Relaxed structures: CoNiSi4

Films of CoNiSi4 with (11-20) faces were cut to different thicknesses. Each has the bulk's composition, and bare surfaces. Indices refer to the conventional cell of the ordered crystal (R-3m). On the cubic axes of the simpler crystal in which Co and Ni aren't told apart, (11-20) is of the type {110}. The in-plane lattice was held at the bulk's, and all atoms relaxed.

CoNiSi4 (R-3m), relaxed in LDA (Quantum ESPRESSO):
{"group": "R-3m", "cell": {"a": 3.741, "c": 18.369}, "sites": [["Co", "3a", 0, 0, 0], ["Ni", "3b", 0, 0, 0.5], ["Si", "6c", 0, 0, 0.1229], ["Si", "6c", 0, 0, 0.3732]]}

The (11-20) surface of CoNiSi4 (R-3m), 3.7 Å film, relaxed in LDA (Quantum ESPRESSO):
12
Lattice="6.4935 0.0002 0 -2.1555 6.1107 0 0 0 14.8747" pbc="T T F"
Ni 3.247 0 6.429
Co -1.078 3.055 6.473
Si 5.458 0.76 6.567
Si 3.224 2.339 6.562
Si 1.114 3.771 6.562
Si -1.12 5.351 6.567
Si 2.192 0.716 8.312
Si -0.042 2.295 8.308
Si 4.38 3.816 8.308
Si 2.146 5.395 8.312
Co 0 0 8.402
Ni 2.169 3.055 8.446

The (11-20) surface of CoNiSi4 (R-3m), 5.6 Å film, relaxed in LDA (Quantum ESPRESSO):
18
Lattice="6.4935 0.0002 0 -2.1555 6.1107 0 0 0 16.7494" pbc="T T F"
Ni 3.247 0 6.546
Si 5.429 0.782 6.525
Si 3.253 2.322 6.475
Co -1.078 3.055 6.533
Si 1.085 3.789 6.475
Si -1.091 5.329 6.525
Co 0 0 8.375
Si 2.143 0.771 8.375
Si -0.027 2.305 8.375
Ni 2.169 3.055 8.375
Si 4.365 3.805 8.375
Si 2.195 5.34 8.375
Ni 3.247 0 10.203
Si 5.429 0.782 10.224
Co -1.078 3.055 10.216
Si -1.091 5.329 10.224
Si 3.253 2.322 10.274
Si 1.085 3.789 10.274

The (11-20) surface of CoNiSi4 (R-3m), 7.5 Å film, relaxed in LDA (Quantum ESPRESSO):
24
Lattice="6.4935 0.0002 0 -2.1555 6.1107 0 0 0 18.6241" pbc="T T F"
Ni 3.247 0 6.468
Si 5.485 0.751 6.486
Si 3.208 2.36 6.491
Co -1.078 3.055 6.494
Si 1.13 3.75 6.491
Si -1.147 5.36 6.486
Si 2.135 0.757 8.301
Si -0.039 2.292 8.333
Si 4.377 3.819 8.333
Si 2.203 5.354 8.301
Co 0 0 8.424
Ni 2.169 3.055 8.479
Ni 3.247 0 10.145
Co -1.078 3.055 10.201
Si 5.454 0.764 10.291
Si 3.281 2.299 10.323
Si 1.057 3.812 10.323
Si -1.116 5.347 10.291
Co 0 0 12.13
Si 2.208 0.695 12.133
Si -0.069 2.305 12.138
Si 4.407 3.806 12.138
Si 2.13 5.416 12.133
Ni 2.169 3.055 12.156
